Hexagonal Zr4B2SnGe from first principles

This crystal was modelled from Nb4B2SnGe (P-6m2) by replacing Nb by Zr.

The geometry is from r2SCAN (our DFT code, 500 eV cutoff) under symmetry constraints. Values from PBEsol (our DFT code), the machine-learned potential PET-MAD-S 1.6 and the hybrid HSEsol (our DFT code) follow a separate relaxation.

Computing times, on virtual CPUs of a shared AMD EPYC server
Method | k-points | One run
r2SCAN (our DFT code) | 12×12×3 | 73 s on 1 CPU
PBEsol (our DFT code) | 12×12×3 | 31 s on 1 CPU
r2SCAN-L (VASP) | 12×12×3 | not given
SCAN (GPAW) | 12×12×3 | not given
HSEsol (our DFT code) | 10×10×3 | 68 s on 6 CPUs
HSE06 (our DFT code) | 10×10×3 | 80 s on 6 CPUs
PET-MAD-S 1.6 | n/a | under 1 s on 1 CPU
One run is the wall time to compute the 8-atom cell from scratch, at fixed geometry with those k-points, plus any analysis of its bands, orbitals and charges, which differs between methods.

HSEsol tends to make a metal's bands too wide and its moments too large, so a GGA is often nearer to measurement. HSEsol is HSE06's screened hybrid on PBEsol in place of PBE. The density of states is a broadened average over interpolated bands, and can be 20% or more from the value at the Fermi level itself.

The crystal is hexagonal, P-6m2 (No. 187), with a = 3.467 Å, c = 14.295 Å. Its sites are B 2h (1/3, 2/3, 0.2596); Ge 1b (0, 0, 1/2); Zr 2i (2/3, 1/3, 0.3529), 2g (0, 0, 0.1695); Sn 1e (2/3, 1/3, 0).

Property | Method and value
Formation energy (eV/atom) | r2SCAN gives −0.667, PBEsol gives −0.643, PET-MAD-S 1.6 gives −0.645
Volume per atom (Å³) | r2SCAN gives 18.60, PBEsol gives 18.07, PET-MAD-S 1.6 gives 18.63, HSEsol gives 18.04
Bulk modulus (GPa) | PBEsol gives 124, PET-MAD-S 1.6 gives 103
Density of states at E_F (states/eV per atom) | r2SCAN gives 0.29, PBEsol gives 0.33, HSEsol gives 0.24
Shear modulus (GPa) | PBEsol gives 82, PET-MAD-S 1.6 gives 68
Debye temperature from elasticity (K) | PBEsol gives 442, PET-MAD-S 1.6 gives 405
Highest phonon at Γ (cm⁻¹) | PBEsol gives 562, PET-MAD-S 1.6 gives 521

It has no band gap in r2SCAN, and the states at the Fermi level are mainly Zr d. It has none in HSEsol or HSE06 either.

At 0 K, PET-MAD-S 1.6 finds it unstable, with imaginary vibration in a supercell of 32 atoms (down to 46i cm⁻¹).